Crystal record: DyTi2Co2 (I4/mmm)

DyTi2Co2 was modelled from YTi2Co2 (I4/mmm) by replacing Y by Dy.

The geometry is from PBEsol (our DFT code, 420 eV cutoff) under symmetry constraints. Single-point runs followed with LDA+U (VASP; U = 6 eV on Dy f).

Computing times, on virtual CPUs of a shared AMD EPYC server
Method | k-points | One run
PBEsol (our DFT code) | 9×9×9 | 68 s on 2 CPUs
LDA+U (VASP) | 9×9×9 | not given
One run is the wall time to compute the 5-atom cell from scratch, at fixed geometry with those k-points, plus any analysis of its bands, orbitals and charges, which differs between methods.

PBEsol: Without U the 4f levels lie too near the Fermi level. LDA+U: An open 4f shell can settle in one of several states. The density of states is a broadened average over interpolated bands, and can be 20% or more from the value at the Fermi level itself. The spins were started parallel, and another order may lie lower.

Property | Method and value
Formation energy (eV/atom) | PBEsol gives −0.282
Spin moment per atom (μB) | PBEsol gives 0.97, LDA+U gives 1.04
Volume per atom (Å³) | PBEsol gives 16.27
Density of states at E_F (states/eV per atom) | PBEsol gives 2.40, LDA+U gives 0.85

It has no band gap in PBEsol, and the states at the Fermi level are mainly Dy f. All-electron LDA (VWN) in the program FLEUR disagrees on the density of states at E_F, giving 3.91 states/eV per atom. The hybrid HSE06 in our DFT code has no result, as its electronic state failed the program's own checks.

At 0 K, the machine-learned potential SevenNet-0 finds no imaginary vibration in a supercell of 80 atoms.

The crystal is tetragonal (I4/mmm). Its primitive cell in JSON:
{"lattice_angstrom": [[0.0, 4.8697, -2.8901], [2.8901, 4.8697, 0.0], [2.8901, 0.0, -2.8901]], "species": ["Ti", "Ti", "Co", "Co", "Dy"], "fractional": [[0.25, 0.25, 0.25], [0.75, 0.75, 0.75], [0.3844, 0.3844, 0.6156], [0.6156, 0.6156, 0.3844], [0.0, 0.0, 0.0]]}